Relaxed structures: BaClI

In BaClI, every Cl atom was replaced by F or Br. Each began in the structure of BaClI, and the atoms and the lattice relaxed within its symmetry.

BaFI (F-43m), unstable to distortion according to a learned potential, relaxed in PBEsol (VASP):
{"group": "F-43m", "cell": {"a": 7.521}, "sites": [["Ba", "4a", 0, 0, 0], ["F", "4d", 0.25, 0.25, 0.75], ["I", "4c", 0.25, 0.25, 0.25]]}

BaBrI (F-43m), relaxed in PBEsol (VASP):
{"group": "F-43m", "cell": {"a": 7.94}, "sites": [["Ba", "4a", 0, 0, 0], ["Br", "4d", 0.25, 0.25, 0.75], ["I", "4c", 0.25, 0.25, 0.25]]}

BaBrI (F-43m), held on the lattice of BaClI, relaxed in PBEsol (VASP):
{"group": "F-43m", "cell": {"a": 7.798}, "sites": [["Ba", "4a", 0, 0, 0], ["Br", "4d", 0.25, 0.25, 0.75], ["I", "4c", 0.25, 0.25, 0.25]]}
